Computed properties of Sr2Lu2Cu2SeS5 (Cm)

This crystal was modelled from SrLuCuSe3 (Cmcm) by replacing 83.3% of the Se by S in an ordered pattern.

The geometry is from HSE06 (420 eV cutoff) under symmetry constraints. Values from r2SCAN, the machine-learned potential PET-OMAD-S and PBEsol follow a separate relaxation.

Computing times, on virtual CPUs of a shared AMD EPYC server
Method | k-points | One run
HSE06 | 4×4×2 | 96 s on 2 CPUs
PBEsol | 7×7×3 | 2.2 min on 1 CPU
r2SCAN | 7×7×3 | 3.2 min on 1 CPU
PET-OMAD-S | n/a | 1.1 s on 1 CPU
One run is the wall time to compute the 12-atom cell from scratch, at fixed geometry with those k-points, plus any analysis of its bands, orbitals and charges, which differs between methods. Semilocal runs correct the energies, forces and stresses of HSE06 for a coarse k-mesh, and a single run's time leaves them out.

The formation energy's elemental references include the S8 molecule. The HSE06 k-mesh is coarse, which can put its gap about 0.05 eV off.

The crystal is monoclinic (Cm). Its primitive cell in extended XYZ format, in Å:
12
Lattice="1.966 -6.542 0.0889 1.966 6.542 -0.0889 0 -0.1371 10.0954" pbc="T T T"
Cu 1.966 0.316 2.546
Cu 1.966 -0.449 7.557
S 1.966 5.528 2.448
S 1.966 -5.657 7.669
S 1.966 -1.809 5.651
S 1.966 1.708 4.43
S 1.966 1.741 0.72
Se 1.966 -1.989 9.456
Sr 1.966 -3.268 2.653
Sr 1.966 3.129 7.321
Lu 1.966 -6.493 0.114
Lu 1.966 -6.595 5.137

At 0 K, HSE06 finds no imaginary vibration at the zone centre.

Property | HSE06 | r2SCAN | PET-OMAD-S | PBEsol
Band gap (eV) | 2.20 | 1.47 | n/a | 1.03
Formation energy (eV/atom) | −1.853 | −1.917 | −1.632 | −1.708
Volume per atom (Å³) | 21.64 | 21.43 | 20.75 | 20.60
Bulk modulus (GPa) | n/a | n/a | 58 | 63
Harmonic-mean electron mass (m_e) | n/a | 0.568 | n/a | 0.593
Harmonic-mean hole mass (m_e) | n/a | 0.62 | n/a | 0.51
Shear modulus (GPa) | n/a | n/a | 34 | 35
Debye temperature from elasticity (K) | n/a | n/a | 288 | 293

In HSE06 the gap is indirect.